Rb2Mn3ZrF12 (R-3m)

The starting structure is that of Cs2Cu3ZrF12 (R-3m), with Cu replaced by Mn, and Cs replaced by Rb.

VASP relaxed the atoms and the lattice in PBE+U, with PBE PAW potentials (F, Mn_pv, Rb_sv, Zr_sv), a 520 eV cutoff, Gaussian smearing of 0.05 eV, U = 3.9 eV on Mn d and 4×4×4 k-points along the computed cell's own vectors. r2SCAN was run once at that geometry, with no U, from the same starting spins. The spins are collinear and spin–orbit coupling is left out, so no moment has an orbital part. An atom's moment is the part within a sphere round it, so the atoms' moments needn't add up to the cell's. In a test, such moments on V to Ni lay typically 0.2 to 0.4 μB from measured ordered moments. In a test, a search of spin orders like the one below ended with antiparallel spins for three in four known antiferromagnets, and with parallel ones for seven in eight ferromagnets.

Computing times, on virtual CPUs of a shared Intel Xeon server
Method | k-points | Work | Runs | Total CPU time
PBE+U (VASP) | 4×4×4 | 1 cell of 18 atoms, relaxed | 5 | 2.9 h
r2SCAN (VASP) | 4×4×4 | 1 cell of 18 atoms, fixed geometry | 1 | 1.8 h
A total includes any relaxation, mostly from another method's geometry, and further runs for band edges, spin states, other properties or references, whose cells and meshes can differ.

A machine-learned potential finds that the relaxed structure, once disturbed, distorts and gains about 12 meV per atom or more. The PBE+U formation energy is against the pure elements, each relaxed by the same method but with no U on Mn. It includes the fitted corrections of Wang et al. (2021) that the Materials Project uses: −0.462 eV for each F and −1.668 eV for each Mn. In a test on known compounds, such values lay typically 0.05 eV per atom from measured enthalpies, and over 0.18 in one case of ten. It doesn't show whether the crystal is stable against other compounds.

The crystal is trigonal (R-3m). Its 18-atom cell in fractional coordinates:
a, b, c = 8.034, 8.034, 8.034 Å; α, β, γ = 57.16°, 57.16°, 57.16°
F 0.4328 0.4328 0.8073
F 0.8073 0.4328 0.4328
F 0.4328 0.8073 0.4328
F 0.5672 0.1927 0.5672
F 0.5672 0.5672 0.1927
F 0.1927 0.5672 0.5672
F 0.582 0.1751 0.1751
F 0.1751 0.1751 0.582
F 0.1751 0.582 0.1751
F 0.8249 0.418 0.8249
F 0.418 0.8249 0.8249
F 0.8249 0.8249 0.418
Mn 0 0.5 0.5
Mn 0.5 0 0.5
Mn 0.5 0.5 0
Rb 0.9088 0.9088 0.9088
Rb 0.0912 0.0912 0.0912
Zr 0.5 0.5 0.5

Spin moments in μB, in the same order of atoms:
PBE+U: −0.01 0.01 0.01 0.01 −0.01 0.01 0.00 0.04 0.00 0.00 0.00 0.04 4.67 4.67 −4.67 0.00 0.00 0.01
r2SCAN: −0.02 0.02 0.02 0.02 −0.02 0.02 0.00 0.06 0.00 0.00 0.00 0.06 4.61 4.61 −4.60 0.00 0.00 0.01

Property | Method and value
Net spin moment of the 18-atom cell | PBE+U gives 5.00 μB, r2SCAN gives 5.00 μB
Formation energy | PBE+U gives −3.304 eV/atom
Volume | PBE+U gives 19.03 Å³ per atom

In PBE+U the state given has antiparallel spins that don't cancel, and a gap at the computed k-points. Its spins started with sizes of 5 μB on Mn. The crystal was first relaxed from a start with parallel spins, and one other pattern of signs was then tried at that geometry. That lay 8 meV per atom of Mn below the first state, so it was relaxed in its turn and is the one given. The first had parallel spins, with a net moment of 15.00 μB for this cell. So small a difference leaves the true order open. The relaxation kept the symmetry of the atoms and their starting spins. Any distortions of under 0.02 Å were then averaged out.